Relaxed structures: CaTi2O4

In CaTi2O4, one Ti atom in 12 was replaced by Mg, Fe or Te. All runs used one cell of 42 atoms, in which the atoms and the lattice relaxed.

Mg substituting for Ti in CaTi2O4 (Cmcm), 1 in 12, relaxed in r2SCAN:
42
Lattice="4.5984 4.8569 -0.0089 -4.5984 4.8569 -0.0089 0 -0.0183 10.0209" pbc="T T T"
O -4.524 4.855 -0.007
O -1.607 4.855 -0.007
O 1.533 4.862 -0.005
Ti -0.031 3.677 0.622
Ti 3.097 3.677 0.622
Mg -3.066 3.522 0.687
O 1.533 2.287 1.04
O -0.051 7.08 1.045
O -1.482 2.223 1.054
Ca 0.017 1.161 2.473
O -0.002 4.264 2.486
O 3.068 4.264 2.486
Ca -1.55 6.018 2.464
Ca 1.533 6.018 2.478
O -3.066 4.28 2.589
O -1.53 2.249 3.935
O 1.533 2.264 3.938
O -0.003 7.106 3.926
Ti -3.066 3.647 4.333
Ti -0.009 3.653 4.364
Ti 3.074 3.653 4.364
O -4.583 4.838 5.033
O -1.548 4.837 5.033
O 1.533 4.833 5.025
Ti -3.066 6.074 5.641
Ti -0.007 6.052 5.639
Ti 3.073 6.052 5.639
O 0.002 2.588 6.071
O -1.534 7.445 6.062
O 1.533 7.419 6.056
Ca -1.556 3.658 7.544
Ca 1.533 3.716 7.492
O -0.032 5.435 7.504
O 3.097 5.435 7.504
O -3.066 5.464 7.51
Ca 0.024 8.515 7.535
O 0.018 2.61 8.933
O 1.533 7.36 8.912
O -1.551 7.467 8.925
Ti -3.066 6.103 9.346
Ti -0.02 6.058 9.37
Ti 3.086 6.058 9.37

Mg substituting for Ti in CaTi2O4 (Cmcm), 1 in 12, relaxed in PBEsol:
42
Lattice="4.5357 4.8548 -0.0075 -4.5357 4.8548 -0.0075 0 -0.0155 10.0044" pbc="T T T"
O -4.489 4.849 -0.007
O -1.558 4.849 -0.007
O 1.512 4.867 -0.008
Ti -0.006 3.655 0.633
Ti 3.03 3.655 0.633
Mg -3.024 3.531 0.695
O -1.452 2.228 1.062
O 1.512 2.271 1.055
O -0.06 7.082 1.055
Ca 0.011 1.145 2.479
O 0.007 4.248 2.484
O 3.016 4.248 2.484
Ca -1.523 6 2.471
Ca 1.512 6.015 2.477
O -3.024 4.282 2.586
O -1.511 2.254 3.924
O 1.512 2.256 3.923
O 0 7.109 3.917
Ti -3.024 3.644 4.328
Ti 0.003 3.641 4.35
Ti 3.021 3.641 4.35
O -4.532 4.846 5.006
O -1.515 4.846 5.006
O 1.512 4.841 5.007
Ti -3.024 6.067 5.638
Ti -0.003 6.061 5.641
Ti 3.027 6.061 5.641
O 0 2.588 6.072
O -1.512 7.443 6.065
O 1.512 7.428 6.063
Ca -1.528 3.673 7.533
Ca 1.512 3.715 7.481
O -3.024 5.463 7.495
O -0.024 5.451 7.494
O 3.047 5.451 7.494
Ca 0.016 8.528 7.525
O 0.017 2.602 8.911
O 1.512 7.379 8.893
O -1.529 7.456 8.903
Ti -3.024 6.091 9.322
Ti -0.013 6.069 9.348
Ti 3.036 6.069 9.348

Mg substituting for Ti in CaTi2O4 (Cmcm), 1 in 12, relaxed in r2SCAN+rVV10:
42
Lattice="4.584 4.8473 -0.0089 -4.584 4.8473 -0.0089 0 -0.0185 9.9968" pbc="T T T"
O -4.511 4.845 -0.006
O -1.601 4.845 -0.006
O 1.528 4.854 -0.005
Ti -0.029 3.667 0.622
Ti 3.085 3.667 0.622
Mg -3.056 3.517 0.685
O 1.528 2.282 1.042
O -0.051 7.068 1.046
O -1.477 2.221 1.055
Ca 0.017 1.156 2.468
O 0 4.255 2.481
O 3.056 4.255 2.481
Ca -1.545 6.003 2.459
Ca 1.528 6.009 2.47
O -3.056 4.268 2.579
O -1.525 2.244 3.922
O 1.528 2.257 3.924
O -0.003 7.091 3.913
Ti -3.056 3.638 4.323
Ti -0.006 3.645 4.351
Ti 3.062 3.645 4.351
O -4.569 4.826 5.022
O -1.543 4.826 5.022
O 1.528 4.822 5.017
Ti -0.007 6.041 5.626
Ti 3.063 6.041 5.626
Ti -3.056 6.063 5.629
O 1.528 7.406 6.044
O 0.002 2.583 6.06
O -1.53 7.431 6.052
Ca -1.551 3.652 7.524
Ca 1.528 3.711 7.475
O -0.032 5.425 7.486
O 3.088 5.425 7.486
O -3.056 5.452 7.491
Ca 0.023 8.5 7.515
O 0.019 2.604 8.908
O 1.528 7.349 8.889
O -1.547 7.452 8.899
Ti -0.021 6.048 9.346
Ti 3.077 6.048 9.346
Ti -3.056 6.089 9.322

Mg substituting for Ti in CaTi2O4 (Cmcm), 1 in 12, relaxed in HSE06:
42
Lattice="4.6575 4.799 -0.0182 -4.6575 4.799 -0.0182 0 -0.0373 9.989" pbc="T T T"
O 1.553 4.809 0.025
Ti -0.054 3.664 0.587
Ti 3.159 3.664 0.587
Mg -3.105 3.468 0.665
O -1.498 2.189 1.022
O 1.553 2.273 0.999
O -0.054 6.988 1.004
Ca 0.024 1.172 2.443
Ca -1.577 5.971 2.425
Ca 1.553 5.974 2.447
O -0.01 4.225 2.471
O 3.115 4.225 2.471
O -3.105 4.226 2.579
O -1.542 2.218 3.917
O 1.553 2.24 3.916
O -0.01 7.017 3.899
Ti -0.011 3.636 4.349
Ti 3.116 3.636 4.349
Ti -3.105 3.654 4.337
O 1.553 4.699 5.135
O 0.009 9.501 5.136
O -1.562 4.702 5.154
Ti -3.105 5.981 5.567
Ti -0.005 5.968 5.567
Ti 3.11 5.968 5.567
O -0.004 2.531 6.004
O -1.548 7.33 5.986
O 1.553 7.295 5.992
Ca 1.553 3.652 7.414
Ca -1.582 3.583 7.487
O -0.037 5.333 7.484
O 3.142 5.333 7.484
O -3.105 5.391 7.517
Ca 0.03 8.382 7.469
O 0.041 2.569 8.905
O 1.553 7.233 8.865
O -1.593 7.368 8.886
Ti -0.02 5.945 9.32
Ti 3.125 5.945 9.32
Ti -3.105 6.026 9.302
O -4.55 4.785 9.966
O -1.66 4.785 9.966

Fe substituting for Ti in CaTi2O4 (Cmcm), 1 in 12, spin-polarized, relaxed in r2SCAN:
42
Lattice="4.6 4.862 -0.0077 -4.6 4.862 -0.0077 0 -0.016 10.0491" pbc="T T T"
O 1.533 4.871 -0.002
Ti 0.038 3.609 0.649
Ti 3.028 3.609 0.649
Fe -3.067 3.771 0.602
O -1.465 2.251 1.044
O -0.068 7.113 1.037
O 1.533 2.221 1.089
Ca 1.533 6.135 2.443
Ca -0.004 1.119 2.504
O 0.041 4.264 2.516
O 3.026 4.264 2.516
Ca -1.529 5.981 2.496
O -3.067 4.279 2.594
O -1.522 2.261 3.949
O -0.012 7.123 3.941
O 1.533 2.227 3.951
Ti 0.039 3.64 4.355
Ti 3.028 3.64 4.355
Ti -3.067 3.683 4.368
O -1.502 4.826 5.073
O 1.533 4.831 5.097
O 4.568 4.826 5.073
Ti -3.067 6.043 5.67
Ti 0.011 6.098 5.664
Ti 3.055 6.098 5.664
O 0.001 2.578 6.082
O -1.534 7.44 6.074
O 1.533 7.459 6.074
Ca -1.521 3.704 7.539
Ca 1.533 3.653 7.519
O -3.067 5.428 7.522
O 0.021 5.446 7.541
O 3.046 5.446 7.541
Ca -0.013 8.566 7.532
O 1.533 7.461 8.895
O 0.019 2.553 8.968
O -1.553 7.415 8.961
Ti -3.067 5.979 9.423
Ti 0.075 6.113 9.375
Ti 2.991 6.113 9.375
O -1.434 4.862 10.008
O 4.501 4.862 10.008

Fe substituting for Ti in CaTi2O4 (Cmcm), 1 in 12, spin-polarized, relaxed in PBEsol:
42
Lattice="4.5534 4.8358 -0.0041 -4.5534 4.8358 -0.0041 0 -0.0084 10.0061" pbc="T T T"
O 1.518 4.84 0.004
Fe -3.036 3.758 0.615
Ti 0.025 3.595 0.651
Ti 3.011 3.595 0.651
O -1.435 2.233 1.06
O 1.518 2.212 1.091
O -0.083 7.069 1.055
Ca 1.518 6.091 2.431
Ca 0.003 1.11 2.504
O 0.034 4.233 2.49
O 3.002 4.233 2.49
Ca -1.521 5.946 2.5
O -3.036 4.239 2.577
O -1.513 2.248 3.931
O 1.518 2.24 3.936
O -0.005 7.083 3.927
Ti -3.036 3.635 4.337
Ti 0.014 3.629 4.35
Ti 3.021 3.629 4.35
O -1.511 4.827 5.017
O 1.518 4.822 5.02
O 4.547 4.827 5.017
Ti 0.009 6.039 5.649
Ti 3.027 6.039 5.649
Ti -3.036 6.037 5.658
O 0.001 2.574 6.076
O -1.519 7.41 6.072
O 1.518 7.41 6.069
Ca -1.51 3.688 7.52
Ca 1.518 3.653 7.501
O -3.036 5.421 7.501
O 0.016 5.438 7.501
O 3.019 5.438 7.501
Ca -0.007 8.524 7.516
O 0.025 2.552 8.937
O -1.543 7.388 8.933
O 1.518 7.425 8.868
Ti -3.036 5.947 9.393
Ti 0.074 6.083 9.351
Ti 2.962 6.083 9.351
O -1.431 4.839 9.954
O 4.467 4.839 9.954

Fe substituting for Ti in CaTi2O4 (Cmcm), 1 in 12, spin-polarized, relaxed in r2SCAN+rVV10:
42
Lattice="4.5875 4.8501 -0.007 -4.5875 4.8501 -0.007 0 -0.0144 10.0216" pbc="T T T"
O 1.529 4.859 -0.005
Ti 0.038 3.601 0.648
Ti 3.02 3.601 0.648
Fe -3.058 3.757 0.606
O -1.462 2.245 1.047
O -0.067 7.095 1.04
O 1.529 2.215 1.091
Ca 1.529 6.112 2.439
Ca -0.004 1.118 2.498
O 0.038 4.255 2.508
O 3.02 4.255 2.508
Ca -1.525 5.968 2.491
O -3.058 4.266 2.584
O 1.529 2.223 3.939
O -1.519 2.253 3.936
O -0.01 7.104 3.929
Ti 0.033 3.633 4.346
Ti 3.025 3.633 4.346
Ti -3.058 3.667 4.354
O -1.502 4.817 5.055
O 1.529 4.823 5.075
O 4.56 4.817 5.055
Ti 0.011 6.078 5.65
Ti 3.047 6.078 5.65
Ti -3.058 6.034 5.658
O 0.001 2.575 6.071
O -1.53 7.425 6.064
O 1.529 7.441 6.063
Ca 1.529 3.649 7.503
Ca -1.516 3.696 7.52
O -3.058 5.418 7.501
O 0.02 5.438 7.518
O 3.039 5.438 7.518
Ca -0.013 8.546 7.513
O 0.021 2.548 8.942
O -1.55 7.398 8.935
O 1.529 7.446 8.87
Ti -3.058 5.966 9.399
Ti 0.075 6.101 9.352
Ti 2.984 6.101 9.352
O -1.431 4.85 9.979
O 4.49 4.85 9.979

Te substituting for Ti in CaTi2O4 (Cmcm), 1 in 12, relaxed in r2SCAN:
42
Lattice="4.5942 4.9158 0.001 -4.5863 4.9085 0.0293 -0.0322 0.0317 10.3258" pbc="T T T"
Ti 0.008 3.641 0.598
Ti 3.208 3.627 0.664
O -1.243 1.975 0.995
O 1.576 2.32 1.046
O -0.293 6.752 1.031
Te -3.284 4 1.248
Ca 1.521 6.052 2.454
O -0.053 4.238 2.552
O 3.044 4.269 2.622
Ca -0.035 1.396 2.733
Ca -1.535 6.207 2.768
O -3.12 4.709 3.123
O -1.615 2.373 4.109
O 0.029 7.269 4.118
O 1.512 2.391 4.159
Ti -0.024 3.761 4.521
Ti 3.044 3.761 4.505
Ti -3.091 3.677 4.701
O 1.517 4.983 5.115
O -0.039 0.042 5.286
O -1.545 4.959 5.269
Ti -3.076 6.184 5.927
Ti -0.012 6.153 5.871
Ti 3.037 6.173 5.869
O -0.034 2.679 6.244
O -1.53 7.576 6.268
O 1.51 7.56 6.334
O 0.041 5.512 7.644
O 2.96 5.549 7.605
O -3.055 5.603 7.725
Ca 1.523 3.708 7.751
Ca -1.544 3.786 7.787
Ca -0.019 8.708 7.776
O 0.046 2.601 9.206
O -1.574 7.491 9.237
O 1.504 7.466 9.15
Ti 0.022 6.174 9.615
Ti 2.989 6.237 9.632
O 4.362 4.889 9.693
Ti -2.998 6.089 9.724
O -1.38 4.807 9.823
O 1.566 4.902 10.292

Te substituting for Ti in CaTi2O4 (Cmcm), 1 in 12, relaxed in PBEsol:
42
Lattice="4.5549 4.8942 0.0017 -4.5463 4.8862 0.0245 -0.0258 0.0275 10.2715" pbc="T T T"
Ti 0.001 3.619 0.616
Ti 3.161 3.617 0.657
O -1.234 1.963 0.997
O 1.554 2.303 1.046
O -0.282 6.742 1.032
Te -3.231 3.965 1.186
Ca 1.511 6.023 2.444
O -0.045 4.208 2.53
O 3.024 4.242 2.594
Ca -0.031 1.355 2.721
Ca -1.517 6.178 2.749
O -3.072 4.667 3.085
O -1.592 2.361 4.078
O 1.502 2.375 4.127
O 0.034 7.245 4.085
Ti -0.018 3.739 4.491
Ti 3.02 3.745 4.477
Ti -3.056 3.661 4.667
O 1.504 4.956 5.095
O -1.522 4.928 5.248
O -0.034 0.038 5.258
Ti -0.008 6.132 5.836
Ti 3.012 6.146 5.835
Ti -3.042 6.154 5.893
O -0.027 2.657 6.219
O -1.515 7.538 6.238
O 1.502 7.519 6.31
O 0.047 5.502 7.613
O 2.936 5.533 7.586
Ca 1.509 3.694 7.709
Ca -1.524 3.771 7.746
O -3.025 5.578 7.689
Ca -0.016 8.674 7.725
O 1.491 7.464 9.114
O 0.05 2.577 9.155
O -1.562 7.459 9.179
O 4.342 4.852 9.649
Ti 0.031 6.153 9.56
Ti 2.96 6.195 9.573
Ti -2.987 6.062 9.664
O -1.355 4.786 9.77
O 1.541 4.878 10.245

Te substituting for Ti in CaTi2O4 (Cmcm), 1 in 12, relaxed in r2SCAN+rVV10:
42
Lattice="4.5795 4.901 0.0015 -4.5752 4.8971 0.0269 -0.0289 0.0298 10.2979" pbc="T T T"
Ti 0.001 3.636 0.597
Ti 3.206 3.613 0.663
O -1.245 1.963 0.988
O 1.568 2.312 1.048
O -0.294 6.732 1.029
Te -3.257 3.981 1.243
Ca 1.517 6.033 2.448
O -0.054 4.224 2.543
O 3.042 4.255 2.608
Ca -0.033 1.394 2.719
Ca -1.532 6.188 2.761
O -3.118 4.7 3.118
O -1.61 2.363 4.094
O 1.51 2.383 4.146
O 0.031 7.247 4.101
Ti 3.039 3.749 4.492
Ti -0.023 3.751 4.509
Ti -3.082 3.666 4.686
O 1.515 4.97 5.097
O -0.037 0.041 5.276
O -1.542 4.946 5.256
Ti -0.011 6.137 5.853
Ti -3.068 6.17 5.91
Ti 3.028 6.155 5.852
O -0.033 2.673 6.231
O 1.505 7.538 6.322
O -1.526 7.558 6.253
O 0.044 5.498 7.625
O 2.95 5.538 7.594
Ca 1.519 3.695 7.735
O -3.048 5.59 7.706
Ca -1.54 3.776 7.761
Ca -0.021 8.685 7.752
O 1.497 7.458 9.128
O 0.043 2.589 9.179
O -1.57 7.471 9.207
Ti 0.021 6.158 9.581
Ti 2.975 6.215 9.596
O 4.353 4.869 9.673
Ti -2.995 6.069 9.7
O -1.38 4.793 9.79
O 1.562 4.884 10.259
